Relaxed structures: Y3Sc5N8

The amount of C in Y3Sc5N8 was varied, by putting it in place of one N atom (site 4 of 4) in cells of 32 and 16 atoms. In each cell the atoms and the lattice relaxed.

Y3Sc5N8 (Cmm2), relaxed in SCAN (VASP):
{"group": "Cmm2", "cell": {"a": 6.57, "b": 9.331, "c": 6.591}, "sites": [["N", "4d", 0.2443, 0, 0.5054], ["N", "4d", 0.2465, 0, 0.991], ["N", "4e", 0, 0.243, 0.2629], ["N", "4e", 0, 0.2523, 0.7368], ["Sc", "2a", 0, 0, 0.2607], ["Sc", "2a", 0, 0, 0.7451], ["Sc", "2b", 0, 0.5, 0.7441], ["Sc", "4c", 0.25, 0.25, 0.5037], ["Y", "2b", 0, 0.5, 0.255], ["Y", "4c", 0.25, 0.25, 0.9977]]}

C substituting for N (site 4 of 4) in Y3Sc5N8 (Cmm2), 6.25% C, relaxed in LDA (VASP):
32
Lattice="-6.481 0 0 3.2405 -4.615 6.5146 -3.2405 4.6155 6.5149" pbc="T T T"
N -4.876 0.008 0.071
N -1.605 0.008 0.071
Sc -3.241 0.006 1.666
Sc 0 -0.011 1.654
N -4.905 -0.009 3.216
N -1.576 -0.009 3.216
N -3.241 -2.373 4.802
N 0 -2.244 4.801
Sc -6.481 0.003 4.814
Y -3.241 -0.022 4.849
N -6.481 2.239 4.798
C -3.241 2.386 4.798
Y -1.615 -2.31 6.527
Y 1.615 -2.31 6.527
N -4.889 -0.006 6.58
N -1.592 -0.006 6.58
Y -8.087 2.305 6.551
Y -4.875 2.305 6.551
N -3.241 -2.286 8.229
N 0 -2.323 8.22
Sc -3.241 0.008 8.172
Sc 0 -0.011 8.18
N -6.481 2.332 8.239
N -3.241 2.293 8.241
Sc -4.844 -2.312 9.731
Sc -1.637 -2.312 9.731
N -4.891 0.019 9.726
N -1.59 0.019 9.726
Sc -4.852 2.305 9.753
Sc -1.629 2.305 9.753
Sc -6.481 0.022 11.331
Y -3.241 -0.013 11.364

C substituting for N (site 4 of 4) in Y3Sc5N8 (Cmm2), 6.25% C, relaxed in SCAN (VASP):
32
Lattice="-6.5752 0 0 3.2876 -4.6819 6.6107 -3.2876 4.6839 6.6122" pbc="T T T"
N -4.941 0.009 0.073
N -1.634 0.009 0.073
Sc -3.288 0.001 1.69
Sc 0 -0.001 1.687
N -4.977 -0.012 3.265
N -1.598 -0.012 3.265
N -3.288 -2.408 4.873
N 0 -2.28 4.87
Sc -6.575 0.009 4.875
Y -3.288 -0.02 4.924
N -6.575 2.272 4.871
C -3.288 2.419 4.87
Y -1.638 -2.341 6.624
Y 1.638 -2.341 6.624
Y -8.209 2.341 6.647
Y -4.942 2.341 6.647
N -4.956 -0.007 6.678
N -1.619 -0.007 6.678
N 0 -2.358 8.341
Sc -3.288 0.005 8.297
Sc 0 -0.004 8.303
N -3.288 -2.32 8.351
N -3.288 2.32 8.364
N -6.575 2.367 8.361
Sc -4.923 -2.34 9.878
Sc -1.652 -2.34 9.878
N -4.96 0.019 9.87
N -1.615 0.019 9.87
Sc -4.92 2.34 9.894
Sc -1.655 2.34 9.894
Sc -6.575 0.024 11.494
Y -3.288 -0.01 11.534

C substituting for N (site 4 of 4) in Y3Sc5N8 (Cmm2), 12.5% C, relaxed in LDA (VASP):
16
Lattice="3.2476 -4.6292 -0.0008 3.2476 4.6292 0.0008 0 0.0011 6.5263" pbc="T T T"
Y 1.637 -2.32 0.034
Y 4.859 -2.32 0.034
N 1.603 0.003 0.07
N 4.892 0.003 0.07
N 3.248 -2.288 1.724
Sc 3.248 0.016 1.667
N 3.248 2.306 1.718
Sc 3.248 4.601 1.665
Sc 1.637 -2.323 3.227
Sc 4.858 -2.323 3.227
N 1.589 0.011 3.212
N 4.907 0.011 3.212
Sc 3.248 -4.603 4.826
N 3.248 -2.382 4.806
C 3.248 2.391 4.805
Y 3.248 -0.033 4.859

C substituting for N (site 4 of 4) in Y3Sc5N8 (Cmm2), 12.5% C, relaxed in SCAN (VASP):
16
Lattice="3.2963 -4.6984 0.0001 3.2963 4.6984 -0.0001 0 -0.0002 6.6244" pbc="T T T"
Y 1.663 -2.354 0.037
Y 4.93 -2.354 0.037
N 1.629 0.004 0.068
N 4.964 0.004 0.068
N 3.296 -2.321 1.75
Sc 3.296 0.018 1.692
N 3.296 2.34 1.74
Sc 3.296 4.668 1.692
Sc 1.659 -2.363 3.279
Sc 4.934 -2.363 3.279
N 1.615 0.012 3.256
N 4.978 0.012 3.256
Sc 3.296 -4.677 4.9
N 3.296 -2.418 4.881
Y 3.296 -0.033 4.933
C 3.296 2.427 4.878
